Relaxed structures: Ga3NAsSb

Films of Ga3NAsSb with (100) faces were cut to different thicknesses. Each has the bulk's composition, and bare surfaces. Indices refer to the conventional cell of the ordered crystal (Imm2). The in-plane lattice was held at the bulk's, and all atoms relaxed.

The (100) surface of Ga3NAsSb (Imm2), 3.7 Å film, relaxed in r2SCAN:
12
Lattice="16.4603 0 0 0 3.9103 0 0 0 14.8628" pbc="T T F"
Sb 13.055 0 5.432
As 6.623 0 5.793
Ga 10.515 0 6.143
Ga 7.985 1.955 6.17
N 9.826 1.955 6.237
Ga 13.721 1.955 6.997
Ga 5.491 0 7.866
N 1.596 0 8.626
Ga 16.215 0 8.693
Ga 2.285 1.955 8.719
As 14.853 1.955 9.07
Sb 4.825 1.955 9.431

The (100) surface of Ga3NAsSb (Imm2), 3.7 Å film, relaxed in PBEsol:
12
Lattice="16.4334 0 0 0 3.9103 0 0 0 14.8628" pbc="T T F"
Sb 13.022 0 5.478
As 6.621 0 5.725
Ga 10.482 0 6.238
Ga 7.977 1.955 6.189
N 9.816 1.955 6.332
Ga 13.708 1.955 7.06
Ga 5.491 0 7.803
N 1.599 0 8.531
Ga 2.265 1.955 8.625
Ga 16.193 0 8.674
As 14.837 1.955 9.138
Sb 4.805 1.955 9.385

The (100) surface of Ga3NAsSb (Imm2), 5.6 Å film, relaxed in r2SCAN:
18
Lattice="16.4603 0 0 0 3.9103 0 0 0 16.7257" pbc="T T F"
Sb 11.982 0 5.93
As 7.295 0 6.158
N 1.4 0 6.749
Ga 2.051 1.955 6.735
Ga 13.421 1.955 6.749
Ga 8.5 1.955 6.9
Ga 0.32 0 8.363
Ga 6.117 0 8.363
Ga 10.79 0 8.363
Sb 4.264 1.955 8.363
N 9.759 1.955 8.363
As 15.247 1.955 8.363
Ga 8.5 1.955 9.826
N 1.4 0 9.976
Ga 2.051 1.955 9.99
Ga 13.421 1.955 9.976
As 7.295 0 10.568
Sb 11.982 0 10.796

The (100) surface of Ga3NAsSb (Imm2), 5.6 Å film, relaxed in PBEsol:
18
Lattice="16.4334 0 0 0 3.9103 0 0 0 16.7257" pbc="T T F"
Sb 11.908 0 5.942
As 7.255 0 6.138
N 1.452 0 6.727
Ga 2.076 1.955 6.729
Ga 8.461 1.955 6.897
Ga 13.37 1.955 6.852
Ga 0.422 0 8.363
Ga 6.135 0 8.363
Ga 10.702 0 8.363
Sb 4.271 1.955 8.363
N 9.716 1.955 8.363
As 15.284 1.955 8.363
Ga 8.461 1.955 9.829
Ga 13.37 1.955 9.874
N 1.452 0 9.999
Ga 2.076 1.955 9.996
As 7.255 0 10.588
Sb 11.908 0 10.784

The (100) surface of Ga3NAsSb (Imm2), 7.5 Å film, relaxed in r2SCAN:
24
Lattice="16.4603 0 0 0 3.9103 0 0 0 18.5885" pbc="T T F"
As 7.595 0 6.146
Sb 11.891 0 6.205
Ga 1.812 1.955 6.503
N 1.276 0 6.639
Ga 13.332 1.955 7.016
Ga 8.577 1.955 7.197
Sb 4.145 1.955 7.778
Ga 5.9 0 7.909
Ga 0.288 0 8.275
As 15.247 1.955 8.449
Ga 10.749 0 8.64
N 9.719 1.955 8.724
N 1.489 0 9.864
Ga 2.519 1.955 9.948
As 7.017 0 10.139
Ga 8.519 1.955 10.314
Ga 14.13 1.955 10.679
Sb 12.375 0 10.81
Ga 0.347 0 11.392
Ga 5.102 0 11.572
N 9.506 1.955 11.95
Ga 10.042 0 12.085
Sb 3.661 1.955 12.383
As 15.825 1.955 12.442

The (100) surface of Ga3NAsSb (Imm2), 7.5 Å film, relaxed in PBEsol:
24
Lattice="16.4334 0 0 0 3.9103 0 0 0 18.5885" pbc="T T F"
As 7.643 0 6.157
Sb 11.778 0 6.263
Ga 1.777 1.955 6.47
N 1.282 0 6.587
Ga 13.259 1.955 7.064
Ga 8.607 1.955 7.245
Sb 4.157 1.955 7.709
Ga 5.933 0 7.905
Ga 0.289 0 8.221
As 15.22 1.955 8.431
Ga 10.721 0 8.739
N 9.718 1.955 8.797
N 1.501 0 9.791
Ga 2.504 1.955 9.85
As 7.003 0 10.157
Ga 8.506 1.955 10.367
Ga 14.15 1.955 10.684
Sb 12.373 0 10.879
Ga 0.39 0 11.344
Ga 5.042 0 11.524
N 9.499 1.955 12.001
Ga 9.994 0 12.119
Sb 3.562 1.955 12.325
As 15.86 1.955 12.432
